Relaxed structures: RhCo2

One point defect at a time was put into RhCo2: Co vacancy; Rh-on-Co antisite; Rh vacancy. The perfect cell has 24 atoms. Its lattice was held, and the atoms relaxed.

RhCo2 (Fd-3m), spin-polarized, relaxed in r2SCAN:
{"group": "Fd-3m", "origin": 2, "cell": {"a": 6.606}, "sites": [["Co", "16d", 0, 0, 0.5], ["Rh", "8a", 0.125, 0.125, 0.125]]}

A neutral Co vacancy in RhCo2 (Fd-3m), 24-atom cell, spin-polarized, relaxed in PBEsol:
{"group": "R-3m", "cell": {"a": 9.274, "c": 11.359}, "sites": [["Co", "9d", 0, 0.5, 0.5], ["Co", "18f", 0, 0.2508, 0], ["Co", "18h", 0.0819, 0.1639, 0.6546], ["Rh", "6c", 0, 0, 0.1248], ["Rh", "18h", 0.004, 0.502, 0.8761]]}

A neutral Co vacancy in RhCo2 (Fd-3m), 24-atom cell, spin-polarized, relaxed in r2SCAN:
{"group": "R-3m", "cell": {"a": 9.342, "c": 11.441}, "sites": [["Co", "9d", 0, 0.5, 0.5], ["Co", "18f", 0, 0.2505, 0], ["Co", "18h", 0.0821, 0.1642, 0.6563], ["Rh", "6c", 0, 0, 0.1256], ["Rh", "18h", 0.0024, 0.5012, 0.8761]]}

A neutral Rh-on-Co antisite in RhCo2 (Fd-3m), 24-atom cell, spin-polarized, relaxed in PBEsol:
{"group": "R-3m", "cell": {"a": 9.274, "c": 11.359}, "sites": [["Co", "9d", 0, 0.5, 0.5], ["Co", "18f", 0, 0.2499, 0], ["Co", "18h", 0.0839, 0.1679, 0.6718], ["Rh", "3b", 0, 0, 0.5], ["Rh", "6c", 0, 0, 0.1237], ["Rh", "18h", 0.0038, 0.5019, 0.8745]]}

A neutral Rh-on-Co antisite in RhCo2 (Fd-3m), 24-atom cell, spin-polarized, relaxed in r2SCAN:
{"group": "R-3m", "cell": {"a": 9.342, "c": 11.441}, "sites": [["Co", "9d", 0, 0.5, 0.5], ["Co", "18f", 0, 0.2498, 0], ["Co", "18h", 0.0841, 0.1682, 0.6714], ["Rh", "3b", 0, 0, 0.5], ["Rh", "6c", 0, 0, 0.1239], ["Rh", "18h", 0.0036, 0.5018, 0.8745]]}

A neutral Rh vacancy in RhCo2 (Fd-3m), 24-atom cell, spin-polarized, relaxed in PBEsol:
{"group": "P-43m", "cell": {"a": 6.558}, "sites": [["Co", "4e", 0.375, 0.375, 0.625], ["Co", "12i", 0.1254, 0.1254, 0.6247], ["Rh", "3c", 0, 0.5, 0.5], ["Rh", "4e", 0.2489, 0.2489, 0.2489]]}

A neutral Rh vacancy in RhCo2 (Fd-3m), 24-atom cell, spin-polarized, relaxed in r2SCAN:
{"group": "P-43m", "cell": {"a": 6.606}, "sites": [["Co", "4e", 0.3748, 0.3748, 0.6252], ["Co", "12i", 0.1253, 0.1253, 0.6248], ["Rh", "3c", 0, 0.5, 0.5], ["Rh", "4e", 0.2483, 0.2483, 0.2483]]}
